Computed properties of Hf3Co6B3SiGe2 (Fmm2)

Hf3Co6B3SiGe2 was derived from HfCo2BSi (I4mm) by replacing 66.7% of the Si by Ge in an ordered pattern.

How was it computed?
We optimised the atoms and lattice with plane-wave r2SCAN, keeping the symmetry. For comparison we relaxed it with the hybrid HSE06 and PBEsol.

Computing times, on virtual CPUs of a shared AMD EPYC server
Method | k-points | One run
r2SCAN | 7×7×7 | 4.2 min on 1 CPU
PBEsol | 7×7×7 | 2.2 min on 1 CPU
r2SCAN+rVV10 | 7×7×7 | 2.4 min on 1 CPU
HSE06 | 7×7×7 | 79 s on 16 CPUs
One run is the wall time to compute the 15-atom cell from scratch, at fixed geometry with those k-points, plus any analysis of its bands, orbitals and charges, which differs between methods.

The properties listed below are for a state with no moment on Co. HSE06 tends to make a metal's bands too wide and its moments too large, so a GGA is often nearer to measurement. The density of states is a broadened average over interpolated bands, and can be 20% or more from the value at the Fermi level itself. The k-mesh alone can make changes of about 3% in the density of states, so its trend here is hardly resolved.

What does the calculation predict?
Property | r2SCAN | HSE06 | PBEsol
Formation energy (eV/atom) | −0.519 | −0.404 | −0.648
Volume per atom (Å³) | 11.84 | 11.78 | 11.71
Density of states within 0.4 eV of E_F (states/eV per atom) | 0.44 | 0.26 | 0.52

It has no band gap in r2SCAN, and the states at the Fermi level are mainly Co d and Hf d. It has none in HSE06 either.

What is known of its stability?
At 0 K, the machine-learned potential PET-OMat-S finds no imaginary vibration in a supercell of 60 atoms. Its r2SCAN energy of mixing from HfCo2BSi and HfCo2BGe in the I4mm structure is +3 meV/atom.

Where are the atoms?
data_Hf3Co6B3SiGe2
_symmetry_space_group_name_H-M 'Fmm2'
_symmetry_Int_Tables_number 42
_cell_length_a 5.089
_cell_length_b 15.273
_cell_length_c 9.139
_cell_angle_alpha 90
_cell_angle_beta 90
_cell_angle_gamma 90
loop_
_atom_site_label
_atom_site_fract_x
_atom_site_fract_y
_atom_site_fract_z
B1 0 0.3342 0.0446
B2 0 0 0.0542
Ge1 0 0.3327 0.2861
Si1 0 0 0.2914
Co1 0.25 0.25 0.442
Co2 0.2492 0.0821 0.4382
Hf1 0 0.1639 0.1628
Hf2 0 0 0.6641